Crystal record: V2SnO5 (Cmc21)

The starting structure is that of Bi2SiO5 (Cmc21), with Bi replaced by V, and Si replaced by Sn.

Method
VASP relaxed the atoms and the lattice in PBE+U, with PBE PAW potentials (O, V_pv, Sn_d), a 520 eV cutoff, Gaussian smearing of 0.05 eV, U = 3.25 eV on V d and 5×5×5 k-points along the computed cell's own vectors. r2SCAN was run once at that geometry, with no U, from the same starting spins. The spins are collinear and spin–orbit coupling is left out, so no moment has an orbital part. An atom's moment is the part within a sphere round it, so the atoms' moments needn't add up to the cell's. In a test, such moments on V to Ni lay typically 0.2 to 0.4 μB from measured ordered moments. In a test, a search of spin orders like the one below ended with antiparallel spins for three in four known antiferromagnets, and with parallel ones for seven in eight ferromagnets.

Computing times, on virtual CPUs of a shared server
Method | k-points | Work | Runs | Total CPU time
PBE+U (VASP) | 5×5×5 | 1 cell of 16 atoms, relaxed | 6 | 1.8 h
r2SCAN (VASP) | 5×5×5 | 1 cell of 16 atoms, fixed geometry | 1 | 56 min
A total includes any relaxation, mostly from another method's geometry, and further runs for band edges, spin states, other properties or references, whose cells and meshes can differ.

A machine-learned potential finds that the relaxed structure, once disturbed, distorts and gains about 55 meV per atom or more. The atoms moved far, or the cell changed much in shape, as it relaxed. So its bonds may not be those of the starting structure. The PBE+U formation energy is against the pure elements, each relaxed by the same method but with no U on V. It includes the fitted corrections of Wang et al. (2021) that the Materials Project uses: −0.687 eV for each O and −1.700 eV for each V. In a test on known compounds, such values lay typically 0.05 eV per atom from measured enthalpies, and over 0.18 in one case of ten. It doesn't show whether the crystal is stable against other compounds.

Structure
The crystal is orthorhombic (Cmc21). Its 16-atom cell in fractional coordinates:
a, b, c = 7.473, 7.473, 5.174 Å; α, β, γ = 90°, 90°, 39.16°
O 0.2722 0.281 0.5023
O 0.7278 0.719 0.0023
O 0.281 0.2722 0.0023
O 0.719 0.7278 0.5023
O 0.8719 0.9371 0.475
O 0.1281 0.0629 0.975
O 0.4123 0.5877 0.3472
O 0.5877 0.4123 0.8472
O 0.0629 0.1281 0.475
O 0.9371 0.8719 0.975
V 0.6121 0.0184 0.7468
V 0.3879 0.9816 0.2468
V 0.0184 0.6121 0.2468
V 0.9816 0.3879 0.7468
Sn 0.7847 0.2153 0.2025
Sn 0.2153 0.7847 0.7025

Spin moments in μB, in the same order of atoms:
PBE+U: 0.01 −0.01 0.01 −0.01 −0.02 0.02 0.00 0.00 0.02 −0.02 1.87 −1.87 1.87 −1.87 0.00 0.00
r2SCAN: 0.02 −0.02 0.02 −0.02 −0.02 0.02 0.00 0.00 0.02 −0.02 1.80 −1.80 1.80 −1.80 0.00 0.00

Results
Net spin moment of the 16-atom cell: PBE+U gives 0.00 μB, r2SCAN gives 0.00 μB
Formation energy: PBE+U gives −2.242 eV/atom
Volume: PBE+U gives 11.40 Å³ per atom

In PBE+U the state given has antiparallel spins that cancel, and a gap at the computed k-points. Its spins started with sizes of 3 μB on V. The crystal was first relaxed from a start with parallel spins, and two other patterns of signs were then tried at that geometry. The lower lay 28 meV per atom of V below the first state, so it was relaxed in its turn and is the one given. The first had parallel spins, with a net moment of 8.00 μB for this cell. An order that wasn't tried may lie lower. The relaxation kept the symmetry of the atoms and their starting spins. Any distortions of under 0.02 Å were then averaged out.